Relaxed structures: Ni3Ag3Sn2

In Ni3Ag3Sn2, every Ni atom was replaced by Co, Cu, Pd or Au. Each began in the structure of Ni3Ag3Sn2, and the atoms and the lattice relaxed within its symmetry.

Ni3Ag3Sn2 (Pmm2), relaxed in PBEsol (VASP):
{"group": "Pmm2", "cell": {"a": 4.433, "b": 5.67, "c": 4.85}, "sites": [["Ag", "1c", 0.5, 0, 0.6856], ["Ag", "2h", 0.5, 0.2576, 0.1635], ["Ni", "1b", 0, 0.5, 0.3452], ["Ni", "2g", 0, 0.2666, 0.8253], ["Sn", "1a", 0, 0, 0.3239], ["Sn", "1d", 0.5, 0.5, 0.6676]]}

Cu3Ag3Sn2 (Pmm2), relaxed in PBEsol (VASP):
{"group": "Pmm2", "cell": {"a": 4.474, "b": 5.809, "c": 4.968}, "sites": [["Ag", "1c", 0.5, 0, 0.6863], ["Ag", "2h", 0.5, 0.257, 0.1597], ["Cu", "1b", 0, 0.5, 0.328], ["Cu", "2g", 0, 0.2694, 0.8381], ["Sn", "1a", 0, 0, 0.3294], ["Sn", "1d", 0.5, 0.5, 0.6606]]}

Pd3Ag3Sn2 (Pmm2), relaxed in PBEsol (VASP):
{"group": "Pmm2", "cell": {"a": 4.618, "b": 5.821, "c": 4.974}, "sites": [["Ag", "1c", 0.5, 0, 0.6758], ["Ag", "2h", 0.5, 0.2521, 0.1671], ["Pd", "1b", 0, 0.5, 0.3355], ["Pd", "2g", 0, 0.2509, 0.8287], ["Sn", "1a", 0, 0, 0.3228], ["Sn", "1d", 0.5, 0.5, 0.6743]]}

Au3Ag3Sn2 (Pmm2), relaxed in PBEsol (VASP):
{"group": "Pmm2", "cell": {"a": 4.793, "b": 5.922, "c": 5.161}, "sites": [["Ag", "1c", 0.5, 0, 0.6752], ["Ag", "2h", 0.5, 0.2471, 0.1643], ["Au", "1b", 0, 0.5, 0.3201], ["Au", "2g", 0, 0.2491, 0.837], ["Sn", "1a", 0, 0, 0.3379], ["Sn", "1d", 0.5, 0.5, 0.6643]]}

Au3Ag3Sn2 (Pmm2), held on the lattice of Ni3Ag3Sn2, relaxed in PBEsol (VASP):
{"group": "Pmm2", "cell": {"a": 4.433, "b": 5.67, "c": 4.85}, "sites": [["Ag", "1c", 0.5, 0, 0.6675], ["Ag", "2h", 0.5, 0.2465, 0.1667], ["Au", "1b", 0, 0.5, 0.3281], ["Au", "2g", 0, 0.2485, 0.8349], ["Sn", "1a", 0, 0, 0.3321], ["Sn", "1d", 0.5, 0.5, 0.669]]}
